Tetragonal Sc2Ni4AlSi3 from first principles

Sc2Ni4AlSi3 was modelled from Y2Ni4AlSi3 (P-4m2) by replacing Y by Sc.

How was it computed?
We optimised the atoms and lattice with plane-wave PBEsol in VASP, keeping the symmetry. For comparison we relaxed it with the machine-learned potential PET-OMat-S and BEEF-vdW (VASP).

Computing times, on virtual CPUs of a shared Intel Xeon server
Method | k-points | One run
PBEsol (VASP) | 8×8×3 | 82 s on 2 CPUs
BEEF-vdW (VASP) | 8×8×3 | 2.3 min on 2 CPUs
r2SCAN (VASP) | 8×8×3 | 70 s on 8 CPUs
PET-OMat-S | n/a | under 1 s on 1 CPU
One run is the wall time to compute the 10-atom cell from scratch, at fixed geometry with those k-points, plus any analysis of its bands, orbitals and charges, which differs between methods.

The properties listed below are for a state with no moment on Ni. BEEF-vdW is a GGA with nonlocal correlation for dispersion forces, fitted with surface chemistry in mind. The density of states is a broadened average over interpolated bands, and can be 20% or more from the value at the Fermi level itself.

Where are the atoms?
data_Sc2Ni4AlSi3
_symmetry_space_group_name_H-M 'P-4m2'
_symmetry_Int_Tables_number 115
_cell_length_a 3.794
_cell_length_b 3.794
_cell_length_c 9.574
_cell_angle_alpha 90
_cell_angle_beta 90
_cell_angle_gamma 90
loop_
_atom_site_label
_atom_site_fract_x
_atom_site_fract_y
_atom_site_fract_z
Al1 0.5 0.5 0.5
Si1 0 0 0.5
Si2 0.5 0 0.1313
Ni1 0 0 0
Ni2 0.5 0.5 0
Ni3 0.5 0 0.3602
Sc1 0 0.5 0.2454

What is known of its stability?
At 0 K, PET-OMat-S finds no imaginary vibration in a supercell of 40 atoms.

What does the calculation predict?
Method | Formation energy (eV/atom) | Volume per atom (Å³) | Bulk modulus (GPa) | Density of states at E_F (states/eV per atom)
PBEsol | −0.812 | 13.78 | n/a | 0.58
PET-OMat-S | −0.758 | 14.14 | 139 | n/a
BEEF-vdW | −0.724 | 14.27 | n/a | 0.60

It has no band gap in PBEsol, and the states at the Fermi level are mainly Ni d and Sc d. RPA@r2SCAN in the program VASP has no result, as it didn't converge within the allowed steps.